Relaxed structures: In5P3Sb2

In In5P3Sb2, every In atom was replaced by Al or Ga. Each began in the structure of In5P3Sb2, and the atoms and the lattice relaxed within its symmetry.

In5P3Sb2 (R3m), relaxed in MS0 (VASP):
{"group": "R3m", "cell": {"a": 4.354, "c": 53.596}, "sites": [["In", "3a", 0, 0, 0.2044], ["In", "3a", 0, 0, 0.4023], ["In", "3a", 0, 0, 0.6], ["In", "3a", 0, 0, 0.7979], ["In", "3a", 0, 0, 0.9959], ["P", "3a", 0, 0, 0.2522], ["P", "3a", 0, 0, 0.4501], ["P", "3a", 0, 0, 0.6481], ["Sb", "3a", 0, 0, 0.0485], ["Sb", "3a", 0, 0, 0.8505]]}

In5P3Sb2 (R3m), relaxed in HISS (our DFT code):
{"group": "R3m", "cell": {"a": 4.319, "c": 53.174}, "sites": [["In", "3a", 0, 0, 0.2046], ["In", "3a", 0, 0, 0.4024], ["In", "3a", 0, 0, 0.6], ["In", "3a", 0, 0, 0.7979], ["In", "3a", 0, 0, 0.9958], ["P", "3a", 0, 0, 0.2523], ["P", "3a", 0, 0, 0.4501], ["P", "3a", 0, 0, 0.6479], ["Sb", "3a", 0, 0, 0.0484], ["Sb", "3a", 0, 0, 0.8506]]}

Al5P3Sb2 (R3m), relaxed in MS0 (VASP):
{"group": "R3m", "cell": {"a": 4.067, "c": 50.205}, "sites": [["Al", "3a", 0, 0, 0.2053], ["Al", "3a", 0, 0, 0.4029], ["Al", "3a", 0, 0, 0.6001], ["Al", "3a", 0, 0, 0.7975], ["Al", "3a", 0, 0, 0.9951], ["P", "3a", 0, 0, 0.2525], ["P", "3a", 0, 0, 0.4501], ["P", "3a", 0, 0, 0.6475], ["Sb", "3a", 0, 0, 0.0482], ["Sb", "3a", 0, 0, 0.8506]]}

Al5P3Sb2 (R3m), relaxed in HISS (our DFT code):
{"group": "R3m", "cell": {"a": 4.045, "c": 49.857}, "sites": [["Al", "3a", 0, 0, 0.2052], ["Al", "3a", 0, 0, 0.4027], ["Al", "3a", 0, 0, 0.6001], ["Al", "3a", 0, 0, 0.7976], ["Al", "3a", 0, 0, 0.9952], ["P", "3a", 0, 0, 0.2526], ["P", "3a", 0, 0, 0.4502], ["P", "3a", 0, 0, 0.6476], ["Sb", "3a", 0, 0, 0.0482], ["Sb", "3a", 0, 0, 0.8506]]}

Ga5P3Sb2 (R3m), relaxed in MS0 (VASP):
{"group": "R3m", "cell": {"a": 4.04, "c": 49.957}, "sites": [["Ga", "3a", 0, 0, 0.0044], ["Ga", "3a", 0, 0, 0.2024], ["Ga", "3a", 0, 0, 0.4002], ["Ga", "3a", 0, 0, 0.5969], ["Ga", "3a", 0, 0, 0.795], ["P", "3a", 0, 0, 0.3526], ["P", "3a", 0, 0, 0.55], ["P", "3a", 0, 0, 0.748], ["Sb", "3a", 0, 0, 0.1492], ["Sb", "3a", 0, 0, 0.9512]]}

Ga5P3Sb2 (R3m), relaxed in HISS (our DFT code):
{"group": "R3m", "cell": {"a": 4.024, "c": 49.538}, "sites": [["Ga", "3a", 0, 0, 0.2049], ["Ga", "3a", 0, 0, 0.4026], ["Ga", "3a", 0, 0, 0.6], ["Ga", "3a", 0, 0, 0.7978], ["Ga", "3a", 0, 0, 0.9955], ["P", "3a", 0, 0, 0.2522], ["P", "3a", 0, 0, 0.4499], ["P", "3a", 0, 0, 0.6477], ["Sb", "3a", 0, 0, 0.0486], ["Sb", "3a", 0, 0, 0.8509]]}

Ga5P3Sb2 (R3m), held on the lattice of In5P3Sb2, relaxed in HISS (our DFT code):
{"group": "R3m", "cell": {"a": 4.319, "c": 53.174}, "sites": [["Ga", "3a", 0, 0, 0.2046], ["Ga", "3a", 0, 0, 0.4023], ["Ga", "3a", 0, 0, 0.6001], ["Ga", "3a", 0, 0, 0.798], ["Ga", "3a", 0, 0, 0.9958], ["P", "3a", 0, 0, 0.2515], ["P", "3a", 0, 0, 0.4493], ["P", "3a", 0, 0, 0.6471], ["Sb", "3a", 0, 0, 0.0496], ["Sb", "3a", 0, 0, 0.8518]]}
